Crystal record: Ta2TiW2C5 (C2/m)

Ta2TiW2C5 was modelled from Ta2NbW2C5 (C2/m; itself made from TaC by substitution) by replacing Nb by Ti.

We optimised the atoms and lattice with plane-wave r2SCAN in VASP, keeping the symmetry. For comparison we relaxed it with the machine-learned potential PET-OMAD-S.

Computing times, on virtual CPUs of a shared Intel Xeon server
Method | k-points | One run
r2SCAN (VASP) | 11×11×11 | 2.8 min on 16 CPUs
revTPSS (VASP) | 11×11×11 | 5.6 min on 8 CPUs
PET-OMAD-S | n/a | under 1 s on 1 CPU
One run is the wall time to compute the 10-atom cell from scratch, at fixed geometry with those k-points, plus any analysis of its bands, orbitals and charges, which differs between methods.

The formation energy's elemental references include diamond-cubic C. The density of states is a broadened average over interpolated bands, and can be 20% or more from the value at the Fermi level itself.

Property | r2SCAN | PET-OMAD-S
Formation energy (eV/atom) | −0.474 | −0.450
Volume per atom (Å³) | 10.68 | 10.46
Bulk modulus (GPa) | n/a | 310
Density of states at E_F (states/eV per atom) | 0.32 | n/a

It has no band gap in r2SCAN, and the states at the Fermi level are mainly W d and Ta d.

At 0 K, PET-OMAD-S finds it unstable, with imaginary vibration in a supercell of 40 atoms (down to 91i cm⁻¹).

The crystal is monoclinic (C2/m). Its primitive cell in POSCAR format:
Ta2TiW2C5
1.0
0 -3.1081 0
2.5316 1.5541 4.5167
-5.0768 1.5541 4.5102
C Ti Ta W
5 1 2 2
Direct
0.7024 0.1061 0.2987
0.0965 0.2919 0.9011
0.5 0.5 0.5
0.9035 0.7081 0.0989
0.2976 0.8939 0.7013
0.5 0 0
0.9054 0.2039 0.6069
0.0946 0.7961 0.3931
0.2922 0.4022 0.1823
0.7078 0.5978 0.8177